SiGe4C7 (Cm)

This crystal was built from Si5C7 (Cm; itself made from C by substitution) by replacing 80% of the Si by Ge in an ordered pattern.

How was it computed?
The geometry is from r2SCAN (our DFT code, 500 eV cutoff) under symmetry constraints. Values from the machine-learned potential PET-MAD-S 1.6 follow a separate relaxation.

Computing times, on virtual CPUs of a shared Intel Xeon (Granite Rapids) server
Method | k-points | One run
r2SCAN (our DFT code) | 12×5×12 | 4 min on 4 CPUs
r2SCAN (GPAW) | 12×5×12 | not given
r2SCAN (our DFT code, second run) | 12×5×12 | 5.5 min on 1 CPU
PET-MAD-S 1.6 | n/a | under 1 s on 1 CPU
One run is the wall time to compute the 12-atom cell from scratch, at fixed geometry with those k-points, plus any analysis of its bands, orbitals and charges, which differs between methods.

A machine-learned potential finds that this structure, once disturbed, distorts and gains at least 29 meV per atom. The formation energy's elemental references include diamond-cubic C. The density of states is a broadened average over interpolated bands, and can be 20% or more from the value at the Fermi level itself.

What does the calculation predict?
Formation energy (eV/atom): r2SCAN gives 0.805, PET-MAD-S 1.6 gives 0.828
Volume per atom (Å³): r2SCAN gives 11.94, PET-MAD-S 1.6 gives 12.06
Bulk modulus (GPa): PET-MAD-S 1.6 gives 121
Density of states within 0.4 eV of E_F (states/eV per atom): r2SCAN gives 0.13

It has no band gap in r2SCAN, and the states at the Fermi level are mainly C p and Ge p. The tight-binding model GFN1-xTB has no result, as it relaxes the crystal to another structure.

What is known of its stability?
At 0 K, PET-MAD-S 1.6 finds it unstable, with imaginary vibration in a supercell of 24 atoms (down to 210i cm⁻¹). In r2SCAN it is unstable against its elements.

Where are the atoms?
The crystal is monoclinic (Cm). Its primitive cell in POSCAR format:
SiGe4C7
1.0
0 0 2.8576
7.6972 -0.0251 0
-1.2338 6.5161 -1.4288
C Ge Si
7 4 1
Direct
0.0474 0.9534 0.0947
0.3453 0.6998 0.6905
0.7878 0.709 0.5757
0.6922 0.7415 0.3843
0.6004 0.3177 0.2008
0.0725 0.3754 0.1449
0.0077 0.5116 0.0155
0.4438 0.944 0.8877
0.1032 0.7371 0.2065
0.4119 0.4873 0.8237
0.6604 0.1061 0.3209
0.3274 0.1672 0.6548